Relaxed structures: C4H12Si

In C4H12Si, every Si atom was replaced by Ge, Sn or Pb. Each began in the structure of C4H12Si, and the atoms and the lattice relaxed within its symmetry.

C4H12Si (Pnma), relaxed in r2SCAN+D3(BJ):
{"group": "Pnma", "cell": {"a": 12.745, "b": 7.962, "c": 6.158}, "sites": [["C", "4c", 0.1527, 0.75, 0.8312], ["C", "4c", 0.2055, 0.25, 0.7282], ["C", "8d", 0.0858, 0.559, 0.2409], ["H", "4c", 0.0727, 0.75, 0.7676], ["H", "4c", 0.1998, 0.25, 0.9052], ["H", "8d", 0.004, 0.5576, 0.1887], ["H", "8d", 0.0863, 0.5572, 0.4182], ["H", "8d", 0.1222, 0.0572, 0.184], ["H", "8d", 0.1637, 0.1399, 0.6679], ["H", "8d", 0.1928, 0.6393, 0.7673], ["Si", "4c", 0.1546, 0.75, 0.1354]]}

C4H12Si (Pnma), relaxed in r2SCAN+rVV10:
{"group": "Pnma", "cell": {"a": 12.723, "b": 7.955, "c": 6.148}, "sites": [["C", "4c", 0.1524, 0.75, 0.8298], ["C", "4c", 0.2054, 0.25, 0.7274], ["C", "8d", 0.0854, 0.5587, 0.2406], ["H", "4c", 0.0722, 0.75, 0.7659], ["H", "4c", 0.1996, 0.25, 0.9048], ["H", "8d", 0.0034, 0.5574, 0.1883], ["H", "8d", 0.086, 0.5572, 0.4184], ["H", "8d", 0.1219, 0.0578, 0.1837], ["H", "8d", 0.1635, 0.1396, 0.6666], ["H", "8d", 0.1927, 0.6391, 0.7658], ["Si", "4c", 0.1543, 0.75, 0.1346]]}

C4H12Ge (Pnma), relaxed in r2SCAN+D3(BJ):
{"group": "Pnma", "cell": {"a": 12.895, "b": 7.956, "c": 6.205}, "sites": [["C", "4c", 0.1558, 0.75, 0.8185], ["C", "4c", 0.1998, 0.25, 0.7317], ["C", "8d", 0.0851, 0.551, 0.2417], ["Ge", "4c", 0.1564, 0.75, 0.1332], ["H", "4c", 0.0768, 0.75, 0.756], ["H", "4c", 0.1962, 0.25, 0.9072], ["H", "8d", 0.0045, 0.5518, 0.1888], ["H", "8d", 0.0861, 0.5508, 0.4173], ["H", "8d", 0.1214, 0.0643, 0.1843], ["H", "8d", 0.1591, 0.1394, 0.6719], ["H", "8d", 0.1959, 0.6389, 0.758]]}

C4H12Ge (Pnma), relaxed in rVV10:
{"group": "Pnma", "cell": {"a": 12.882, "b": 7.862, "c": 6.187}, "sites": [["C", "4c", 0.1581, 0.75, 0.8141], ["C", "4c", 0.1953, 0.25, 0.7364], ["C", "8d", 0.0865, 0.5452, 0.2436], ["Ge", "4c", 0.159, 0.75, 0.1344], ["H", "4c", 0.0781, 0.75, 0.7528], ["H", "4c", 0.1927, 0.25, 0.9137], ["H", "8d", 0.0054, 0.5464, 0.1897], ["H", "8d", 0.0877, 0.544, 0.4208], ["H", "8d", 0.1235, 0.0715, 0.1839], ["H", "8d", 0.1542, 0.1372, 0.6766], ["H", "8d", 0.1982, 0.6367, 0.753]]}

C4H12Sn (Pnma), relaxed in r2SCAN+D3(BJ):
{"group": "Pnma", "cell": {"a": 13.273, "b": 7.963, "c": 6.334}, "sites": [["C", "4c", 0.1607, 0.75, 0.7814], ["C", "4c", 0.1882, 0.25, 0.7332], ["C", "8d", 0.0812, 0.5308, 0.2389], ["H", "4c", 0.0843, 0.75, 0.7184], ["H", "4c", 0.1867, 0.25, 0.9051], ["H", "8d", 0.0032, 0.5327, 0.186], ["H", "8d", 0.0821, 0.532, 0.4107], ["H", "8d", 0.1165, 0.0845, 0.1835], ["H", "8d", 0.1485, 0.1394, 0.676], ["H", "8d", 0.2001, 0.6389, 0.7245], ["Sn", "4c", 0.1583, 0.75, 0.122]]}

C4H12Sn (Pnma), relaxed in rVV10:
{"group": "Pnma", "cell": {"a": 13.246, "b": 7.876, "c": 6.325}, "sites": [["C", "4c", 0.1622, 0.75, 0.7776], ["C", "4c", 0.1835, 0.25, 0.7378], ["C", "8d", 0.0823, 0.5245, 0.2413], ["H", "4c", 0.0848, 0.75, 0.7164], ["H", "4c", 0.1829, 0.25, 0.9111], ["H", "8d", 0.0038, 0.5269, 0.1871], ["H", "8d", 0.0833, 0.5252, 0.4145], ["H", "8d", 0.1186, 0.0918, 0.1839], ["H", "8d", 0.1438, 0.1372, 0.6801], ["H", "8d", 0.2018, 0.6367, 0.7205], ["Sn", "4c", 0.1606, 0.75, 0.1238]]}

C4H12Pb (Pnma), relaxed in r2SCAN+D3(BJ):
{"group": "Pnma", "cell": {"a": 13.375, "b": 7.962, "c": 6.382}, "sites": [["C", "4c", 0.1627, 0.75, 0.7631], ["C", "4c", 0.1837, 0.25, 0.7329], ["C", "8d", 0.0786, 0.522, 0.2366], ["H", "4c", 0.0867, 0.75, 0.702], ["H", "4c", 0.185, 0.25, 0.9032], ["H", "8d", 0.0011, 0.5276, 0.1862], ["H", "8d", 0.0823, 0.5242, 0.4067], ["H", "8d", 0.1136, 0.0916, 0.1768], ["H", "8d", 0.1455, 0.1387, 0.6756], ["H", "8d", 0.2023, 0.6382, 0.7111], ["Pb", "4c", 0.1581, 0.75, 0.1151]]}

C4H12Pb (Pnma), relaxed in rVV10:
{"group": "Pnma", "cell": {"a": 13.371, "b": 7.885, "c": 6.382}, "sites": [["C", "4c", 0.1644, 0.75, 0.7583], ["C", "4c", 0.1786, 0.25, 0.7368], ["C", "8d", 0.0795, 0.5153, 0.2392], ["H", "4c", 0.0875, 0.75, 0.6992], ["H", "4c", 0.1805, 0.25, 0.9082], ["H", "8d", 0.0018, 0.5214, 0.1863], ["H", "8d", 0.0828, 0.5182, 0.4104], ["H", "8d", 0.1156, 0.0992, 0.1789], ["H", "8d", 0.1405, 0.1366, 0.6787], ["H", "8d", 0.2042, 0.6361, 0.7065], ["Pb", "4c", 0.1605, 0.75, 0.1167]]}

C4H12Pb (Pnma), relaxed in r2SCAN+rVV10:
{"group": "Pnma", "cell": {"a": 13.327, "b": 7.921, "c": 6.365}, "sites": [["C", "4c", 0.1633, 0.75, 0.7603], ["C", "4c", 0.1832, 0.25, 0.7323], ["C", "8d", 0.0782, 0.5211, 0.2357], ["H", "4c", 0.0871, 0.75, 0.6984], ["H", "4c", 0.1847, 0.25, 0.9033], ["H", "8d", 0.0003, 0.527, 0.1854], ["H", "8d", 0.0821, 0.5236, 0.4065], ["H", "8d", 0.1131, 0.0935, 0.1758], ["H", "8d", 0.1447, 0.138, 0.675], ["H", "8d", 0.2032, 0.6375, 0.7085], ["Pb", "4c", 0.1582, 0.75, 0.1134]]}

C4H12Ge (Pnma), held on the lattice of C4H12Si, relaxed in r2SCAN+D3(BJ):
{"group": "Pnma", "cell": {"a": 12.731, "b": 7.952, "c": 6.16}, "sites": [["C", "4c", 0.1552, 0.75, 0.8136], ["C", "4c", 0.1977, 0.25, 0.7282], ["C", "8d", 0.0847, 0.5508, 0.2405], ["Ge", "4c", 0.1565, 0.75, 0.1305], ["H", "4c", 0.075, 0.75, 0.7516], ["H", "4c", 0.1935, 0.25, 0.9049], ["H", "8d", 0.0032, 0.5508, 0.1872], ["H", "8d", 0.0858, 0.5511, 0.4174], ["H", "8d", 0.1219, 0.0644, 0.1832], ["H", "8d", 0.1567, 0.1394, 0.6674], ["H", "8d", 0.1956, 0.6389, 0.7524]]}

C4H12Ge (Pnma), held on the lattice of C4H12Si, relaxed in rVV10:
{"group": "Pnma", "cell": {"a": 12.711, "b": 7.851, "c": 6.137}, "sites": [["C", "4c", 0.1575, 0.75, 0.8089], ["C", "4c", 0.1934, 0.25, 0.7331], ["C", "8d", 0.0859, 0.5447, 0.2422], ["Ge", "4c", 0.1588, 0.75, 0.1316], ["H", "4c", 0.0764, 0.75, 0.7475], ["H", "4c", 0.1903, 0.25, 0.9118], ["H", "8d", 0.0038, 0.5452, 0.1879], ["H", "8d", 0.0871, 0.5441, 0.4209], ["H", "8d", 0.1237, 0.072, 0.1827], ["H", "8d", 0.152, 0.1371, 0.6724], ["H", "8d", 0.1981, 0.6366, 0.7471]]}
